Relaxed structures: NiSi

The outermost plane of Ni on both faces of a (001) film of NiSi was replaced by Ti, Pd or Pt. The film has 12 atoms in its cell. They relaxed, at the in-plane lattice that an earlier step gave it.

A (001) film of NiSi, about 8 Å thick, with Ti for the outermost Ni, relaxed in PBEsol:
12
Lattice="5.1127 0 0 0 3.3551 0 0 0 19.7491" pbc="T T F"
Si 4.524 2.516 6.25
Ti 2.55 0.839 6.413
Ni 0.008 0.839 7.519
Si 1.587 2.516 8.02
Si 3.368 0.839 8.91
Ni 4.992 2.516 9.529
Ni 2.435 2.516 10.22
Si 0.811 0.839 10.839
Si 4.144 2.516 11.729
Ni 2.564 0.839 12.23
Ti 5.106 0.839 13.336
Si 1.967 2.516 13.499

A (001) film of NiSi, about 8 Å thick, with Pd for the outermost Ni, relaxed in PBEsol:
12
Lattice="5.1127 0 0 0 3.3551 0 0 0 19.7491" pbc="T T F"
Si 4.405 2.516 6.193
Pd 2.62 0.839 6.646
Ni 0.012 0.839 7.511
Si 1.539 2.516 7.984
Si 3.444 0.839 8.98
Ni 5.008 2.516 9.572
Ni 2.452 2.516 10.177
Si 0.888 0.839 10.769
Si 4.095 2.516 11.765
Ni 2.569 0.839 12.238
Pd 0.063 0.839 13.103
Si 1.849 2.516 13.556
